Crystal record: Mg2Bi2AsP (C2)

Mg2Bi2AsP was derived from MgAs2 (I4122) by replacing 75% of the As by Sb in an ordered pattern, then replacing Sb by P, then replacing 66.7% of the P by Bi in an ordered pattern.

How was it computed?
Structure relaxed by HSE06 in our DFT code. Relaxed separately: r2SCAN (our DFT code) and SCAN+rVV10 (VASP).

Computing times, on virtual CPUs of a shared AMD EPYC server
Method | k-points | One run
HSE06 (our DFT code) | 7×7×7 | 2.7 min on 6 CPUs
HSE06 (VASP) | 4×4×4 | not given
r2SCAN (our DFT code) | 7×7×7 | 2.9 min on 1 CPU
SCAN+rVV10 (VASP) | 7×7×7 | not given
TPSS (VASP) | 7×7×7 | not given
RS-DDH (our DFT code) | 4×4×4 | 1.7 min on 1 CPU
One run is the wall time to compute the 6-atom cell from scratch, at fixed geometry with those k-points, plus any analysis of its bands, orbitals and charges, which differs between methods. One run of RS-DDH (our DFT code) leaves out the run for its permittivity. Semilocal runs correct the energies, forces and stresses of HSE06 (VASP) for a coarse k-mesh, and a single run's time leaves them out.

The cell's proportions changed by 32% as it relaxed. Spin-orbit coupling is left out of the properties listed below, though the crystal holds Bi. The formation energy's elemental references include orthorhombic P. SCAN+rVV10 is the meta-GGA SCAN with nonlocal correlation for dispersion forces. SCAN+rVV10 typically makes a semiconductor's gap 0.8 eV too narrow.

Where are the atoms?
data_Mg2Bi2AsP
_symmetry_space_group_name_H-M 'C2'
_symmetry_Int_Tables_number 5
_cell_length_a 8.832
_cell_length_b 9.032
_cell_length_c 4.837
_cell_angle_alpha 90
_cell_angle_beta 122.72
_cell_angle_gamma 90
loop_
_atom_site_label
_atom_site_fract_x
_atom_site_fract_y
_atom_site_fract_z
Mg1 0.242 0.2504 0.392
Bi1 0.2595 0.5034 0.0168
As1 0 0.8165 0
P1 0 0.176 0.5

What does the calculation predict?
Property | HSE06 | r2SCAN | SCAN+rVV10
Band gap (eV) | 0.76 | 0.61 | 0.44
Formation energy (eV/atom) | −0.241 | −0.250 | −0.181
Volume per atom (Å³) | 27.05 | 27.32 | 26.56
Harmonic-mean electron mass (m_e) | n/a | 0.174 | 0.160

In HSE06 the gap is direct; the valence edge is mainly Bi p. Local-orbital rev-vdW-DF2 in the program CP2K has no result, as it failed a test of convergence.

What is known of its stability?
At 0 K, PBEsol in our DFT code finds no imaginary vibration at the zone centre.